Relaxed structures: AuAg2In

Films of AuAg2In with (100) faces were cut to different thicknesses. Each has the bulk's composition, and bare surfaces. Indices refer to the conventional cell of the ordered crystal (I4/mmm). On the tetragonal axes of the simpler crystal in which In and Au aren't told apart, (100) is of the type {110}. The in-plane lattice was held at the bulk's, and all atoms relaxed.

The (100) surface of AuAg2In (I4/mmm), 4.1 Å film, relaxed in r2SCAN:
8
Lattice="8.6608 0 0 0 4.1172 0 0 0 15.0392" pbc="T T F"
In 4.33 0 6.152
Ag 1.898 2.059 6.562
Ag 6.763 2.059 6.562
Au 0 0 6.935
Au 4.33 2.059 8.104
Ag 2.433 0 8.478
Ag 6.228 0 8.478
In 0 2.059 8.887

The (100) surface of AuAg2In (I4/mmm), 4.1 Å film, relaxed in PBEsol:
8
Lattice="8.5256 0 0 0 4.0845 0 0 0 15.0392" pbc="T T F"
In 4.263 0 6.224
Ag 1.915 2.042 6.555
Ag 6.61 2.042 6.555
Au 0 0 6.849
Au 4.263 2.042 8.19
Ag 2.347 0 8.484
Ag 6.178 0 8.484
In 0 2.042 8.816

The (100) surface of AuAg2In (I4/mmm), 6.1 Å film, relaxed in r2SCAN:
12
Lattice="8.6608 0 0 0 4.1172 0 0 0 17.0784" pbc="T T F"
In 4.33 0 6.348
Ag 2.094 2.059 6.499
Ag 6.566 2.059 6.499
Au 0 0 6.62
Ag 2.294 0 8.539
Ag 6.367 0 8.539
In 0 2.059 8.539
Au 4.33 2.059 8.539
Au 0 0 10.459
Ag 2.094 2.059 10.579
Ag 6.566 2.059 10.579
In 4.33 0 10.73

The (100) surface of AuAg2In (I4/mmm), 6.1 Å film, relaxed in PBEsol:
12
Lattice="8.5256 0 0 0 4.0845 0 0 0 17.0784" pbc="T T F"
In 4.263 0 6.372
Ag 2.069 2.042 6.521
Ag 6.456 2.042 6.521
Au 0 0 6.622
Ag 2.24 0 8.539
Ag 6.285 0 8.539
In 0 2.042 8.539
Au 4.263 2.042 8.539
Au 0 0 10.456
Ag 2.069 2.042 10.558
Ag 6.456 2.042 10.558
In 4.263 0 10.707

The (100) surface of AuAg2In (I4/mmm), 8.2 Å film, relaxed in r2SCAN:
16
Lattice="8.6608 0 0 0 4.1172 0 0 0 19.1176" pbc="T T F"
In 4.33 0 6.226
Ag 2.094 2.059 6.503
Ag 6.566 2.059 6.503
Au 0 0 6.668
Au 4.33 2.059 8.39
Ag 2.237 0 8.527
Ag 6.424 0 8.527
In 0 2.059 8.603
In 4.33 0 10.515
Ag 2.094 2.059 10.591
Ag 6.567 2.059 10.591
Au 0 0 10.728
Au 4.33 2.059 12.449
Ag 2.236 0 12.614
Ag 6.425 0 12.614
In 0 2.059 12.891

The (100) surface of AuAg2In (I4/mmm), 8.2 Å film, relaxed in PBEsol:
16
Lattice="8.5256 0 0 0 4.0845 0 0 0 19.1176" pbc="T T F"
In 4.263 0 6.328
Ag 2.082 2.042 6.544
Ag 6.444 2.042 6.544
Au 0 0 6.659
Ag 2.188 0 8.545
Ag 6.337 0 8.545
Au 4.263 2.042 8.465
In 0 2.042 8.58
In 4.263 0 10.538
Ag 2.074 2.042 10.572
Ag 6.451 2.042 10.572
Au 0 0 10.653
Au 4.263 2.042 12.459
Ag 2.181 0 12.573
Ag 6.345 0 12.573
In 0 2.042 12.789
